Relaxed structures from a DFT study of Nb on Hf's site in HfO2 (Pca21)

They can include metastable forms and reference structures, such as a clean host or a free molecule. Learned potentials proposed many of the starting structures, and made any amorphous part.

A periodic cell (Hf63NbO128, atomic moments summing to 0.8 μB), relaxed in r2SCAN:
192
Lattice="0 10.0601 10.1175 0 10.0601 -10.1175 -10.4923 10.0601 0" pbc="T T T"
O -3.828 14.903 -8.852
O -6.451 15.276 -8.85
O -1.212 10.27 -8.829
O -9.081 19.901 -8.83
O -1.916 12.924 -8.295
O -7.16 17.945 -8.302
Hf -0.172 8.889 -7.583
Hf -2.793 11.233 -7.578
Hf -5.417 13.915 -7.579
Hf -8.043 16.263 -7.578
O -1.417 10.244 -6.312
O -4.038 14.904 -6.32
O -6.662 15.276 -6.321
O -9.285 19.934 -6.315
O -0.705 7.885 -5.77
O -3.328 12.235 -5.767
O -5.95 12.916 -5.773
O -0.705 12.913 -5.78
O -8.573 17.263 -5.771
O -3.326 17.264 -5.773
O -5.95 17.945 -5.772
O -8.582 22.299 -5.791
Hf -2.449 8.884 -5.046
Hf -5.071 11.235 -5.048
Hf -7.695 13.917 -5.05
Hf -2.449 13.915 -5.049
Hf -10.319 16.264 -5.048
Hf -5.071 16.264 -5.049
Hf -7.695 18.943 -5.046
Hf -10.32 21.292 -5.049
O -1.204 5.215 -3.789
O -3.828 9.874 -3.789
O -6.45 10.248 -3.789
O -1.203 10.245 -3.786
O -9.071 14.906 -3.791
O -3.826 14.905 -3.79
O -6.448 15.278 -3.79
O -1.204 15.277 -3.791
O -9.073 19.935 -3.789
O -3.825 19.938 -3.789
O -6.449 20.306 -3.79
O -9.074 24.965 -3.791
O -1.915 7.885 -3.24
O -4.538 12.235 -3.242
O -7.159 12.92 -3.245
O -1.914 12.915 -3.244
O -9.784 17.266 -3.242
O -4.537 17.266 -3.243
O -7.161 17.948 -3.241
O -1.914 17.948 -3.241
O -9.783 22.296 -3.247
O -7.163 22.975 -3.248
Hf -0.168 3.848 -2.519
Hf -2.793 6.201 -2.519
Hf -5.418 8.885 -2.519
Hf -0.171 8.886 -2.518
Hf -8.04 11.239 -2.523
Hf -2.795 11.234 -2.52
Hf -5.416 13.918 -2.521
Hf -0.171 13.917 -2.52
Hf -8.04 16.265 -2.52
Hf -2.793 16.268 -2.517
Hf -5.414 18.947 -2.519
Hf -8.04 21.295 -2.519
O -1.415 5.209 -1.258
O -4.041 9.875 -1.259
O -6.665 10.246 -1.26
O -1.417 10.246 -1.259
O -9.285 14.91 -1.262
O -4.04 14.907 -1.26
O -6.661 15.279 -1.261
O -1.415 15.276 -1.261
O -9.286 19.934 -1.259
O -4.036 19.934 -1.26
O -6.661 20.307 -1.261
O -9.285 24.967 -1.261
O -0.717 2.832 -0.742
O -3.328 7.203 -0.713
O -5.951 7.886 -0.71
O -0.706 7.884 -0.713
O -3.332 12.235 -0.714
O -8.586 12.251 -0.734
O -5.958 12.915 -0.716
O -0.706 12.916 -0.715
O -8.574 17.265 -0.711
O -3.326 17.27 -0.711
O -5.951 17.948 -0.712
O -0.704 17.946 -0.713
O -8.576 22.295 -0.715
O -3.335 22.295 -0.714
O -5.954 22.975 -0.716
O -8.578 27.335 -0.719
Hf -2.445 3.847 0.009
Hf -5.072 6.202 0.008
Hf -7.694 8.886 0.014
Hf -2.451 8.886 0.01
Nb -10.293 11.244 0.027
Hf -5.075 11.236 0.008
Hf -7.697 13.922 0.007
Hf -2.451 13.917 0.009
Hf -10.319 16.264 0.009
Hf -5.071 16.268 0.011
Hf -7.695 18.946 0.011
Hf -2.439 18.957 0.011
Hf -10.32 21.294 0.01
Hf -5.072 21.293 0.01
Hf -7.695 23.976 0.009
Hf -10.319 26.325 0.011
O -1.201 5.214 1.27
O -3.831 9.874 1.268
O -6.454 10.246 1.27
O -1.206 10.245 1.27
O -9.08 14.892 1.271
O -3.83 14.904 1.268
O -6.454 15.276 1.268
O -1.207 15.275 1.267
O -9.076 19.933 1.27
O -3.829 19.932 1.269
O -6.452 20.306 1.27
O -9.075 24.962 1.267
O -4.538 7.202 1.816
O -1.916 7.884 1.815
O -9.802 12.199 1.787
O -4.544 12.234 1.815
O -7.176 12.91 1.811
O -1.918 12.915 1.814
O -9.786 17.262 1.816
O -4.54 17.263 1.819
O -7.163 17.944 1.817
O -1.915 17.948 1.814
O -9.786 22.293 1.816
O -4.538 22.295 1.815
O -7.162 22.975 1.815
O -9.789 27.315 1.82
Hf -0.176 3.857 2.539
Hf -2.795 6.202 2.537
Hf -5.415 8.883 2.54
Hf -0.172 8.884 2.54
Hf -8.035 11.219 2.538
Hf -2.796 11.234 2.539
Hf -5.423 13.915 2.538
Hf -0.172 13.915 2.538
Hf -8.044 16.263 2.54
Hf -2.795 16.265 2.538
Hf -5.417 18.946 2.54
Hf -8.04 21.294 2.539
O -1.412 5.212 3.792
O -4.04 9.873 3.799
O -6.664 10.244 3.796
O -1.417 10.246 3.798
O -9.29 14.904 3.797
O -4.044 14.904 3.795
O -6.665 15.274 3.797
O -1.416 15.276 3.796
O -9.285 19.932 3.801
O -4.039 19.934 3.799
O -6.662 20.306 3.799
O -9.286 24.963 3.798
O -0.706 7.885 4.345
O -3.331 12.235 4.341
O -5.955 12.913 4.342
O -0.707 12.914 4.34
O -8.574 17.264 4.346
O -3.328 17.263 4.345
O -5.952 17.945 4.347
O -8.573 22.294 4.343
Hf -2.448 8.887 5.07
Hf -5.071 11.236 5.069
Hf -7.699 13.914 5.065
Hf -2.45 13.917 5.065
Hf -10.319 16.266 5.07
Hf -5.073 16.264 5.069
Hf -7.695 18.946 5.071
Hf -10.318 21.294 5.068
O -1.202 10.246 6.33
O -3.828 14.904 6.326
O -6.452 15.275 6.325
O -9.072 19.931 6.337
O -4.539 12.236 6.873
O -1.917 12.914 6.861
O -9.787 17.267 6.876
O -4.539 17.263 6.876
O -7.161 17.946 6.875
O -9.78 22.298 6.858
Hf -0.174 8.89 7.608
Hf -2.789 11.239 7.602
Hf -5.418 13.916 7.597
Hf -8.042 16.266 7.596
O -1.409 10.254 8.862
O -4.039 14.902 8.855
O -6.663 15.278 8.855
O -9.294 19.967 8.868

A periodic cell (Hf63NbO128, charge -5), relaxed in r2SCAN:
192
Lattice="0 10.0601 10.1175 0 10.0601 -10.1175 -10.4923 10.0601 0" pbc="T T T"
O -3.842 14.877 -8.912
O -6.471 15.296 -8.869
O -1.332 10.32 -8.847
O -9.163 19.867 -8.826
O -7.175 17.962 -8.294
O -2.079 13.04 -7.887
Hf -0.194 8.975 -7.629
Hf -5.387 13.938 -7.641
Hf -8.05 16.294 -7.586
O -10.006 21.987 -7.617
Hf -2.818 11.196 -7.542
O -6.648 15.274 -6.351
O -1.411 10.237 -6.296
O -4.024 14.895 -6.346
O -9.227 19.835 -6.29
O -0.7 7.89 -5.759
O -5.923 12.924 -5.821
O -8.538 17.233 -5.752
O -3.326 17.26 -5.791
O -5.947 17.936 -5.777
O -3.313 12.18 -5.637
O -8.47 22.22 -5.573
O -0.656 13.005 -5.543
Hf -7.685 13.906 -5.087
Hf -2.435 13.917 -5.066
Hf -5.059 16.253 -5.063
Hf -7.687 18.95 -5.057
Hf -10.28 21.307 -5.106
Hf -2.435 8.875 -5.024
Hf -5.085 11.261 -5.028
Hf -10.302 16.281 -5.049
O -1.165 5.206 -3.791
O -3.824 9.877 -3.782
O -6.445 10.206 -3.822
O -1.194 10.256 -3.796
O -9.017 14.918 -3.805
O -3.833 14.914 -3.802
O -6.44 15.263 -3.816
O -1.214 15.284 -3.788
O -9.075 19.93 -3.79
O -3.792 19.968 -3.771
O -6.442 20.313 -3.789
O -9.078 24.965 -3.781
O -7.115 12.869 -3.359
O -9.784 17.283 -3.264
O -4.55 17.284 -3.264
O -1.917 17.906 -3.297
O -1.925 7.87 -3.231
O -4.577 12.218 -3.178
O -1.971 12.956 -3.171
O -7.168 17.953 -3.227
O -9.827 22.266 -3.186
O -7.193 23.01 -3.192
Hf -8.106 11.225 -2.601
Hf -0.096 3.789 -2.55
Hf -2.782 6.14 -2.469
Hf -5.426 8.876 -2.522
Hf -0.176 8.883 -2.541
Hf -2.813 11.245 -2.527
Hf -5.501 13.917 -2.474
Hf -0.193 13.915 -2.539
Hf -8.035 16.249 -2.485
Hf -2.805 16.269 -2.533
Hf -5.42 18.96 -2.508
Hf -8.065 21.307 -2.545
O -1.607 20.072 -1.4
O -4.051 9.868 -1.26
O -1.435 10.249 -1.269
O -6.669 10.303 -1.296
O -4.05 14.873 -1.264
O -9.367 15.004 -1.29
O -6.625 15.335 -1.292
O -1.44 15.282 -1.268
O -9.313 19.942 -1.277
O -6.71 20.319 -1.271
O -9.328 24.971 -1.258
O -1.436 5.099 -1.223
O -8.746 12.477 -1.184
O -4.131 19.976 -1.239
O -0.805 2.534 -1.125
O -3.328 7.221 -0.715
O -5.981 7.903 -0.736
O -0.721 7.876 -0.73
O -3.356 12.225 -0.693
O -6.053 12.902 -0.652
O -0.72 12.926 -0.71
O -8.592 17.303 -0.719
O -3.364 17.264 -0.739
O -0.717 17.923 -0.692
O -5.959 17.965 -0.699
O -8.584 22.297 -0.717
O -5.95 23.005 -0.71
O -8.584 27.34 -0.694
O -3.314 22.285 -0.621
Hf -5.088 6.205 -0.01
Hf -2.462 8.888 0.001
Hf -7.767 8.992 -0.021
Hf -5.114 11.238 -0.012
Hf -2.469 13.923 -0.016
Hf -5.13 16.225 -0.01
Hf -10.33 16.256 0.025
Hf -7.711 18.956 -0.008
Hf -2.489 18.961 0.012
Hf -10.334 21.298 -0.017
Hf -5.09 21.325 0.018
Hf -7.719 23.988 -0.007
Hf -10.324 26.349 0.021
Hf -2.034 3.576 0.177
Hf -7.931 13.631 0.258
Nb -10.072 11.698 0.356
O -1.218 10.255 1.249
O -9.092 19.951 1.228
O -1.217 5.252 1.301
O -3.841 9.877 1.266
O -6.456 10.228 1.251
O -3.83 14.913 1.253
O -9.059 15.026 1.309
O -6.442 15.29 1.308
O -1.221 15.277 1.251
O -3.897 19.901 1.279
O -6.477 20.322 1.253
O -9.077 24.969 1.265
O -4.536 7.201 1.808
O -1.928 7.88 1.795
O -4.59 12.237 1.818
O -1.941 12.921 1.789
O -9.768 17.309 1.821
O -4.546 17.265 1.815
O -7.166 17.973 1.814
O -1.907 17.953 1.813
O -9.793 22.307 1.774
O -7.152 22.986 1.776
O -9.812 27.317 1.848
O -4.568 22.253 1.855
O -7.205 13.023 2.135
Hf -2.796 6.144 2.482
Hf -5.427 8.883 2.533
Hf -0.194 8.877 2.516
Hf -8.074 11.228 2.542
Hf -2.821 11.245 2.524
Hf -0.174 13.928 2.51
Hf -8.006 16.274 2.548
Hf -2.797 16.286 2.518
Hf -5.421 18.957 2.52
Hf -8.035 21.301 2.49
Hf -0.15 3.789 2.554
Hf -5.407 13.951 2.567
O -9.275 19.924 3.731
O -1.386 5.255 3.805
O -4.032 9.871 3.801
O -6.61 10.25 3.798
O -1.439 10.24 3.763
O -9.23 14.883 3.814
O -4.014 14.933 3.781
O -6.62 15.321 3.83
O -1.403 15.3 3.776
O -4.049 19.937 3.81
O -6.667 20.315 3.773
O -9.293 24.959 3.785
O -0.72 12.902 4.242
O -8.559 22.303 4.239
O -0.689 7.9 4.331
O -3.334 12.252 4.304
O -3.323 17.282 4.322
O -5.946 17.953 4.332
O -8.576 17.262 4.361
O -5.877 12.978 4.458
Hf -2.428 13.93 5.031
Hf -7.69 18.948 5.043
Hf -10.333 21.273 4.974
Hf -2.448 8.878 5.077
Hf -5.049 11.241 5.088
Hf -7.674 13.922 5.073
Hf -10.325 16.254 5.059
Hf -5.056 16.278 5.073
O -9.093 19.921 6.244
O -1.167 10.25 6.286
O -3.8 14.917 6.287
O -6.45 15.302 6.338
O -9.753 22.335 6.602
O -1.914 12.911 6.731
O -4.523 17.29 6.846
O -4.534 12.245 6.915
O -9.811 17.262 6.887
O -7.175 17.944 6.859
Hf -0.184 8.923 7.639
Hf -5.429 13.934 7.588
Hf -8.074 16.289 7.606
Hf -2.732 11.307 7.657
O -4.189 15.053 8.735
O -9.226 19.915 8.78
O -6.739 15.276 8.857

A periodic cell (Hf63NbO128, charge -4, atomic moments summing to 0.8 μB), relaxed in r2SCAN:
192
Lattice="0 10.0601 10.1175 0 10.0601 -10.1175 -10.4923 10.0601 0" pbc="T T T"
O -1.261 10.277 -8.879
O -3.85 14.906 -8.868
O -6.459 15.291 -8.869
O -9.124 19.828 -8.806
O -1.954 12.959 -8.255
O -7.165 17.946 -8.3
Hf -0.183 8.942 -7.621
Hf -2.774 11.223 -7.621
Hf -5.415 13.927 -7.613
Hf -8.051 16.288 -7.581
O -10 21.981 -7.598
O -1.412 10.243 -6.331
O -4.034 14.901 -6.34
O -6.66 15.27 -6.344
O -9.229 19.835 -6.281
O -0.706 7.883 -5.763
O -3.309 12.232 -5.755
O -5.938 12.915 -5.821
O -8.549 17.229 -5.752
O -3.326 17.26 -5.795
O -5.95 17.934 -5.78
O -0.697 12.999 -5.623
O -8.467 22.224 -5.568
Hf -2.432 8.897 -5.058
Hf -5.064 11.257 -5.062
Hf -7.698 13.913 -5.071
Hf -2.444 13.933 -5.056
Hf -5.07 16.253 -5.058
Hf -7.697 18.946 -5.055
Hf -10.286 21.323 -5.133
Hf -10.312 16.268 -5.034
O -1.176 5.191 -3.789
O -3.823 9.885 -3.803
O -6.441 10.223 -3.838
O -1.199 10.272 -3.822
O -9.027 14.914 -3.786
O -3.832 14.925 -3.795
O -6.441 15.255 -3.819
O -1.206 15.29 -3.799
O -9.083 19.933 -3.787
O -3.823 19.942 -3.799
O -6.459 20.316 -3.795
O -9.074 24.974 -3.782
O -7.128 12.879 -3.337
O -9.796 17.285 -3.254
O -4.552 17.28 -3.261
O -1.919 17.919 -3.296
O -1.921 7.896 -3.25
O -4.556 12.238 -3.231
O -1.956 12.957 -3.196
O -7.175 17.945 -3.229
O -9.823 22.287 -3.21
O -7.18 23.02 -3.186
Hf -0.17 8.91 -2.553
Hf -8.101 11.22 -2.604
Hf -8.069 21.316 -2.55
Hf -0.114 3.754 -2.464
Hf -2.776 6.194 -2.526
Hf -5.427 8.896 -2.534
Hf -2.809 11.254 -2.539
Hf -5.492 13.92 -2.478
Hf -0.183 13.924 -2.537
Hf -8.042 16.247 -2.479
Hf -2.806 16.278 -2.528
Hf -5.438 18.951 -2.52
O -1.57 20.139 -1.397
O -1.442 5.23 -1.263
O -4.046 9.879 -1.278
O -6.659 10.306 -1.304
O -1.433 10.268 -1.285
O -4.042 14.877 -1.258
O -6.614 15.345 -1.298
O -1.427 15.288 -1.273
O -9.31 19.958 -1.28
O -4.118 19.959 -1.264
O -6.704 20.329 -1.275
O -9.299 24.972 -1.262
O -8.772 12.468 -1.165
O -9.357 14.998 -1.249
O -0.828 2.785 -0.849
O -3.339 7.222 -0.732
O -5.969 7.914 -0.736
O -0.717 7.913 -0.729
O -3.356 12.241 -0.712
O -6.054 12.906 -0.656
O -0.72 12.933 -0.716
O -8.591 17.311 -0.717
O -3.355 17.267 -0.738
O -0.709 17.928 -0.712
O -5.958 17.974 -0.696
O -8.586 22.31 -0.717
O -3.369 22.301 -0.72
O -5.961 23.004 -0.715
O -8.573 27.33 -0.697
Hf -2.403 3.836 -0.001
Hf -5.085 6.228 -0.009
Hf -2.461 8.902 -0.016
Hf -7.745 8.98 -0.022
Hf -5.104 11.246 -0.013
Hf -2.465 13.933 -0.015
Hf -5.124 16.234 -0.01
Hf -10.34 16.287 0.016
Hf -7.707 18.965 -0.007
Hf -2.457 18.966 -0.006
Hf -10.33 21.31 -0.017
Hf -5.095 21.313 -0.007
Hf -7.704 23.999 -0.012
Hf -10.317 26.343 0.016
Hf -7.927 13.647 0.253
Nb -9.973 11.59 0.368
O -1.232 5.237 1.242
O -6.442 10.228 1.246
O -1.219 10.261 1.235
O -9.089 19.958 1.23
O -3.834 9.885 1.254
O -3.832 14.917 1.259
O -9.08 15.01 1.328
O -6.454 15.293 1.3
O -1.219 15.279 1.252
O -3.863 19.928 1.253
O -6.465 20.326 1.253
O -9.075 24.961 1.267
O -4.537 7.209 1.793
O -1.926 7.888 1.784
O -4.585 12.242 1.819
O -1.94 12.922 1.787
O -9.775 17.308 1.819
O -4.548 17.269 1.822
O -1.911 17.944 1.809
O -7.169 17.981 1.817
O -9.8 22.304 1.789
O -4.544 22.291 1.809
O -7.161 22.986 1.779
O -9.811 27.3 1.843
O -7.209 13.026 2.125
Hf -0.121 3.791 2.504
Hf -2.785 6.185 2.509
Hf -5.426 8.885 2.529
Hf -0.188 8.892 2.505
Hf -8.069 11.227 2.549
Hf -2.818 11.247 2.519
Hf -0.18 13.93 2.517
Hf -8.01 16.281 2.547
Hf -2.797 16.282 2.527
Hf -5.411 18.963 2.517
Hf -8.038 21.304 2.497
Hf -5.408 13.957 2.566
O -9.273 19.922 3.732
O -1.4 5.238 3.776
O -4.025 9.87 3.784
O -6.61 10.24 3.793
O -1.429 10.24 3.75
O -9.242 14.876 3.816
O -4.019 14.927 3.8
O -6.624 15.327 3.827
O -1.414 15.287 3.784
O -4.033 19.945 3.783
O -6.659 20.321 3.768
O -9.3 24.952 3.798
O -0.696 7.89 4.315
O -3.326 12.237 4.322
O -0.73 12.902 4.264
O -3.327 17.281 4.338
O -5.94 17.962 4.333
O -8.566 22.298 4.264
O -5.886 12.975 4.438
O -8.572 17.262 4.358
Hf -7.689 18.954 5.034
Hf -10.334 21.278 4.977
Hf -2.445 8.88 5.056
Hf -5.069 11.235 5.061
Hf -7.673 13.926 5.078
Hf -2.427 13.919 5.062
Hf -10.318 16.256 5.054
Hf -5.065 16.279 5.069
O -9.097 19.924 6.243
O -1.192 10.245 6.265
O -3.816 14.917 6.317
O -6.444 15.297 6.338
O -9.795 22.307 6.655
O -1.924 12.904 6.812
O -4.56 12.24 6.876
O -9.801 17.268 6.879
O -4.541 17.279 6.87
O -7.17 17.956 6.854
Hf -0.18 8.93 7.623
Hf -2.787 11.247 7.602
Hf -5.418 13.926 7.591
Hf -8.064 16.295 7.602
O -4.05 14.923 8.842
O -9.221 19.909 8.783
O -6.671 15.3 8.851

A periodic cell (Hf31NbO64, charge -5), relaxed in r2SCAN:
96
Lattice="10.4923 0 0 5.2462 -10.0601 0 5.2462 0 -10.1175" pbc="T T T"
Hf 15.89 -3.881 -10.114
Hf 10.621 -3.785 -10.104
Hf 13.087 -6.475 -9.868
Nb 11.143 -8.619 -9.788
O 14.577 -9.926 -8.891
O 19.76 -9.865 -8.884
O 9.277 -4.833 -8.883
O 11.907 -0.181 -8.889
O 17.159 -5.227 -8.849
O 11.918 -5.122 -8.796
O 14.542 -4.843 -8.818
O 6.618 -0.349 -8.753
O 16.419 -7.897 -8.31
O 8.55 -7.169 -8.276
O 5.936 -2.901 -8.263
O 11.231 -2.834 -8.296
O 8.594 -2.192 -8.312
O 13.839 -2.175 -8.296
O 13.813 -7.102 -8.015
Hf 18.24 -8.907 -7.654
Hf 12.909 -8.875 -7.595
O 10.998 -8.189 -7.607
Hf 10.385 -6.279 -7.629
Hf 15.609 -6.173 -7.57
Hf 7.718 -3.851 -7.603
Hf 12.997 -3.863 -7.574
Hf 10.325 -1.185 -7.611
Hf 5.077 -1.143 -7.608
O 14.385 -9.906 -6.373
O 9.118 -4.838 -6.351
O 11.764 -0.228 -6.39
O 9.101 -9.881 -6.35
O 11.766 -5.263 -6.303
O 6.494 -5.23 -6.301
O 14.386 -4.805 -6.287
O 6.515 -0.279 -6.263
O 7.22 -7.908 -5.845
O 15.109 -7.174 -5.753
O 7.208 -2.89 -5.767
O 12.435 -2.877 -5.767
O 4.566 -2.188 -5.76
O 9.822 -2.196 -5.785
O 9.821 -7.129 -5.667
O 12.535 -7.948 -5.566
Hf 15.938 -8.911 -5.157
Hf 10.72 -8.85 -5.125
Hf 8.072 -6.214 -5.064
Hf 10.694 -3.895 -5.055
Hf 8.066 -1.18 -5.065
Hf 13.324 -1.18 -5.081
Hf 13.367 -6.2 -5.01
Hf 5.456 -3.87 -5.01
O 9.325 -9.897 -3.871
O 14.562 -9.882 -3.869
O 11.916 -0.2 -3.877
O 6.754 -5.196 -3.767
O 11.957 -5.203 -3.775
O 9.333 -4.874 -3.808
O 14.612 -4.876 -3.758
O 6.694 -0.186 -3.778
O 5.938 -7.902 -3.457
O 8.592 -7.236 -3.3
O 11.192 -2.86 -3.256
O 5.958 -2.825 -3.257
O 3.326 -2.179 -3.267
O 8.577 -2.221 -3.29
O 11.164 -7.893 -3.208
O 13.839 -7.193 -3.221
Hf 7.634 -8.896 -2.566
Hf 5.08 -1.143 -2.551
Hf 12.939 -8.864 -2.536
Hf 10.257 -6.218 -2.478
Hf 7.713 -3.864 -2.457
Hf 12.945 -3.839 -2.485
Hf 10.299 -1.149 -2.522
Hf 5.171 -6.347 -2.396
O 14.161 -10.038 -1.43
O 9.098 -9.808 -1.357
O 1.223 -0.241 -1.377
O 11.692 -5.248 -1.252
O 3.796 -4.836 -1.253
O 9.113 -4.794 -1.287
O 6.388 -0.165 -1.269
O 6.914 -7.532 -1.245
O 6.353 -5.056 -1.247
O 4.418 -7.27 -0.792
O 4.503 -2.135 -0.757
O 12.352 -7.885 -0.715
O 9.679 -7.224 -0.672
O 1.89 -2.846 -0.716
O 7.15 -2.785 -0.716
O 9.792 -2.185 -0.705
Hf 10.628 -8.885 -0.025
Hf 13.332 -6.224 -0.01
Hf 8.069 -1.127 -0.011
Hf 2.715 -0.999 -0.026

A periodic cell (Hf31NbO64, charge -5), relaxed in r2SCAN:
96
Lattice="10.4923 0 0 5.2462 -10.0601 0 5.2462 0 -10.1175" pbc="T T T"
Hf 18.536 -6.228 -10.08
Hf 15.899 -3.877 -10.093
Hf 10.587 -3.798 -10.079
Hf 13.313 -1.154 -10.106
Hf 13.252 -6.343 -9.935
O 14.553 -9.909 -8.885
O 19.757 -9.895 -8.889
O 11.881 -0.212 -8.884
O 11.869 -5.221 -8.823
O 17.138 -5.238 -8.803
O 9.244 -4.805 -8.796
O 14.524 -4.84 -8.793
O 6.62 -0.304 -8.814
O 16.422 -7.905 -8.332
O 8.536 -7.162 -8.257
O 5.923 -2.886 -8.269
O 11.204 -2.86 -8.257
O 8.586 -2.192 -8.277
O 13.816 -2.194 -8.268
O 13.848 -7.132 -8.116
O 11.114 -7.869 -7.996
Hf 12.874 -8.856 -7.682
Hf 18.233 -8.912 -7.676
Hf 10.309 -1.174 -7.588
Hf 5.06 -1.14 -7.614
Hf 10.265 -6.17 -7.505
Hf 15.599 -6.201 -7.54
Hf 7.674 -3.851 -7.545
Hf 12.941 -3.871 -7.545
O 9.086 -9.858 -6.361
O 14.339 -9.884 -6.392
O 11.749 -0.221 -6.371
O 6.412 -5.193 -6.261
O 11.681 -5.198 -6.276
O 14.308 -4.832 -6.265
O 6.451 -0.172 -6.319
O 9.018 -4.846 -6.244
O 7.196 -7.892 -5.936
O 15.047 -7.198 -5.778
O 7.161 -2.814 -5.783
O 4.537 -2.179 -5.768
O 9.808 -2.172 -5.769
O 9.787 -7.166 -5.698
O 12.418 -2.857 -5.739
O 12.457 -7.886 -5.645
Hf 10.685 -8.858 -5.057
Hf 15.959 -8.883 -5.14
Hf 8.053 -1.139 -5.084
Hf 13.356 -6.214 -4.969
Hf 5.42 -3.847 -4.972
Hf 10.664 -3.85 -4.983
Hf 13.309 -1.151 -5.041
Hf 7.986 -6.31 -4.933
O 9.369 -9.972 -3.895
O 14.538 -9.808 -3.869
O 11.953 -5.222 -3.751
O 6.783 -5.099 -3.758
O 6.703 -0.176 -3.801
O 11.861 -0.17 -3.83
O 9.342 -4.862 -3.731
O 14.603 -4.872 -3.728
O 6.083 -7.675 -3.635
O 8.653 -7.284 -3.279
O 5.974 -2.787 -3.256
O 8.592 -2.179 -3.313
O 11.211 -7.899 -3.2
O 13.888 -7.217 -3.155
O 11.2 -2.859 -3.213
O 3.317 -2.201 -3.245
Hf 5.069 -1.134 -2.553
Hf 12.961 -8.899 -2.533
Hf 10.257 -6.244 -2.483
Hf 12.946 -3.866 -2.464
Hf 10.304 -1.097 -2.527
Hf 7.715 -3.811 -2.441
Hf 7.465 -8.874 -2.318
Hf 5.205 -6.374 -2.315
O 14.177 -10.052 -1.395
O 9.131 -9.849 -1.339
O 6.97 -7.214 -1.286
O 6.284 -4.917 -1.306
O 1.294 -0.537 -1.283
O 6.418 -0.186 -1.28
O 11.649 -5.262 -1.231
O 3.761 -4.851 -1.201
O 9.018 -4.893 -1.217
O 12.41 -7.916 -0.696
O 9.736 -7.242 -0.66
O 7.135 -2.787 -0.662
O 9.754 -2.252 -0.727
O 4.509 -2.156 -0.745
O 4.529 -7.135 -0.558
O 1.934 -2.95 -0.63
Hf 10.645 -8.925 -0.029
Nb 5.939 -8.756 -0.043
Hf 2.784 -1.102 -0.017

A periodic cell (Hf31NbO64, charge +1), relaxed in HSE06:
96
Lattice="10.4923 0 0 5.2462 -10.0601 0 5.2462 0 -10.1175" pbc="T T T"
Hf 15.916 -8.889 -10.104
Hf 13.292 -6.2 -10.1
Hf 18.501 -6.203 -10.082
Hf 10.671 -3.865 -10.106
Hf 15.903 -3.851 -10.113
Hf 8.056 -1.191 -10.092
Hf 13.291 -1.176 -10.115
O 19.847 -9.831 -8.897
O 17.148 -5.212 -8.85
O 14.522 -4.843 -8.85
O 6.659 -0.166 -8.875
O 14.545 -9.879 -8.845
O 11.903 -5.223 -8.841
O 9.284 -4.847 -8.849
O 11.936 -0.171 -8.841
O 11.163 -7.918 -8.398
O 16.442 -7.878 -8.309
O 8.566 -7.186 -8.288
O 13.811 -7.2 -8.3
O 5.96 -2.854 -8.312
O 11.204 -2.855 -8.313
O 8.581 -2.166 -8.299
O 13.828 -2.143 -8.309
Hf 12.956 -8.894 -7.59
Hf 18.187 -8.864 -7.563
Hf 10.324 -6.203 -7.58
Hf 15.563 -6.201 -7.57
Hf 7.702 -3.854 -7.574
Hf 12.947 -3.844 -7.58
Hf 5.09 -1.171 -7.587
Hf 10.339 -1.173 -7.568
O 9.084 -9.873 -6.341
O 14.326 -9.867 -6.319
O 6.46 -5.215 -6.32
O 11.706 -5.212 -6.32
O 9.089 -4.845 -6.324
O 14.324 -4.84 -6.318
O 6.466 -0.185 -6.333
O 11.704 -0.18 -6.302
O 7.156 -7.888 -5.767
O 12.39 -7.874 -5.815
O 9.78 -7.207 -5.786
O 15.028 -7.2 -5.767
O 7.165 -2.861 -5.774
O 12.407 -2.852 -5.782
O 4.544 -2.163 -5.783
O 9.787 -2.167 -5.771
Hf 10.663 -8.89 -5.058
Hf 8.041 -6.201 -5.054
Hf 13.28 -6.204 -5.053
Hf 10.665 -3.855 -5.05
Hf 5.413 -3.849 -5.054
Hf 8.038 -1.173 -5.053
Hf 13.287 -1.173 -5.053
Hf 15.903 -8.883 -5.037
O 9.273 -9.866 -3.793
O 14.519 -9.876 -3.783
O 6.647 -5.226 -3.788
O 11.904 -5.219 -3.787
O 9.276 -4.844 -3.792
O 14.526 -4.841 -3.79
O 6.649 -0.188 -3.797
O 11.906 -0.196 -3.76
O 11.206 -7.884 -3.257
O 3.335 -2.178 -3.254
O 5.959 -7.892 -3.233
O 8.569 -7.2 -3.238
O 13.834 -7.204 -3.234
O 5.956 -2.866 -3.243
O 11.204 -2.863 -3.243
O 8.576 -2.168 -3.238
Hf 5.091 -6.192 -2.554
Hf 7.705 -8.882 -2.521
Hf 12.939 -8.885 -2.526
Hf 10.322 -6.202 -2.521
Hf 7.701 -3.858 -2.52
Hf 12.95 -3.863 -2.519
Hf 5.074 -1.181 -2.526
Hf 10.313 -1.183 -2.526
O 9.064 -9.894 -1.26
O 6.46 -5.249 -1.253
O 11.699 -5.216 -1.254
O 3.839 -4.914 -1.254
O 9.083 -4.845 -1.258
O 6.465 -0.192 -1.26
O 14.357 -9.834 -1.238
O 1.145 -0.126 -1.218
O 7.131 -7.936 -0.654
O 12.415 -7.882 -0.721
O 4.594 -7.316 -0.664
O 9.766 -7.221 -0.725
O 7.17 -2.868 -0.711
O 1.914 -2.847 -0.729
O 4.538 -2.193 -0.726
O 9.784 -2.164 -0.724
Nb 5.424 -8.886 -0.01
